Relaxed structures: TiSnSe4

Biaxial strain was applied to a sheet of TiSnSe4 in its plane. Positive strain is tensile. Only the atoms relaxed in the strained cells.

A sheet of TiSnSe4, relaxed in PBE (GPAW):
6
Lattice="6.6217 0 0 0 3.6487 0 0 0 16.1214" pbc="T T F"
Se 2.062 0 6.483
Se 5.612 1.824 6.518
Ti 0 0 8.061
Sn 3.311 1.824 8.061
Se 4.56 0 9.639
Se 1.01 1.824 9.603

A sheet of TiSnSe4, -1.6% biaxial strain in its plane, relaxed in PBE (GPAW):
6
Lattice="6.5155 0 0 0 3.5907 0 0 0 16.1214" pbc="T T F"
Se 2.024 0 6.456
Se 5.516 1.795 6.496
Ti 0 0 8.061
Sn 3.258 1.795 8.061
Se 0.999 1.795 9.626
Se 4.492 0 9.665

A sheet of TiSnSe4, -0.8% biaxial strain in its plane, relaxed in PBE (GPAW):
6
Lattice="6.5685 0 0 0 3.6198 0 0 0 16.1214" pbc="T T F"
Se 2.043 0 6.47
Se 5.564 1.81 6.507
Ti 0 0 8.061
Sn 3.284 1.81 8.061
Se 1.005 1.81 9.615
Se 4.526 0 9.652

A sheet of TiSnSe4, +0.8% biaxial strain in its plane, relaxed in PBE (GPAW):
6
Lattice="6.6745 0 0 0 3.6782 0 0 0 16.1214" pbc="T T F"
Se 2.081 0 6.496
Se 5.66 1.839 6.53
Ti 0 0 8.061
Sn 3.337 1.839 8.061
Se 4.593 0 9.625
Se 1.015 1.839 9.591

A sheet of TiSnSe4, +1.6% biaxial strain in its plane, relaxed in PBE (GPAW):
6
Lattice="6.7274 0 0 0 3.7074 0 0 0 16.1214" pbc="T T F"
Se 2.101 0 6.509
Se 5.708 1.854 6.542
Ti 0 0 8.061
Sn 3.364 1.854 8.061
Se 4.627 0 9.612
Se 1.02 1.854 9.579
